Computed properties of Ti3Pt2Si (P4/mmm)

Ti3Pt2Si was modelled from Ti3Pt2Ga (P4/mmm) by replacing Ga by Si.

Structure relaxed by r2SCAN in our DFT code. Relaxed separately: the hybrid HSE06 (our DFT code), PBEsol (our DFT code) and the machine-learned potential PET-OMat-S.

Computing times, on virtual CPUs of a shared AMD EPYC server
Method | k-points | One run
r2SCAN (our DFT code) | 13×13×3 | 36 s on 1 CPU
r2SCAN (VASP) | 13×13×3 | not given
PBEsol (our DFT code) | 13×13×3 | 20 s on 1 CPU
TM (VASP) | 13×13×3 | not given
r2SCAN+SOC (our DFT code) | 13×13×3 | 58 s on 1 CPU
HSE06 (our DFT code) | 11×11×3 | 27 s on 4 CPUs
HSEsol (our DFT code) | 11×11×3 | 29 s on 4 CPUs
PET-OMat-S | n/a | under 1 s on 1 CPU
One run is the wall time to compute the 6-atom cell from scratch, at fixed geometry with those k-points, plus any analysis of its bands, orbitals and charges, which differs between methods.

HSE06 tends to make a metal's bands too wide and its moments too large, so a GGA is often nearer to measurement. The density of states is a broadened average over interpolated bands, and can be 20% or more from the value at the Fermi level itself.

data_Ti3Pt2Si
_symmetry_space_group_name_H-M 'P4/mmm'
_symmetry_Int_Tables_number 123
_cell_length_a 2.795
_cell_length_b 2.795
_cell_length_c 11.454
_cell_angle_alpha 90
_cell_angle_beta 90
_cell_angle_gamma 90
loop_
_atom_site_label
_atom_site_fract_x
_atom_site_fract_y
_atom_site_fract_z
Ti1 0 0 0
Ti2 0 0 0.3409
Si1 0.5 0.5 0.5
Pt1 0.5 0.5 0.1668

Property | r2SCAN | HSE06 | PBEsol | PET-OMat-S
Formation energy (eV/atom) | −0.838 | −0.860 | −0.843 | −0.793
Volume per atom (Å³) | 14.92 | 14.82 | 14.64 | 15.15
Bulk modulus (GPa) | n/a | 192 | 194 | 167
Density of states at E_F (states/eV per atom) | 0.85 | 0.57 | 0.88 | n/a
Shear modulus (GPa) | n/a | 78 | 84 | 71
Debye temperature from elasticity (K) | n/a | 369 | 384 | 355
Highest phonon at Γ (cm⁻¹) | 364 | 365 | 362 | 338

It has no band gap in r2SCAN, and the states at the Fermi level are mainly Ti d. It has none in HSE06 or HSEsol either.

At 0 K, r2SCAN finds no imaginary vibration at the zone centre.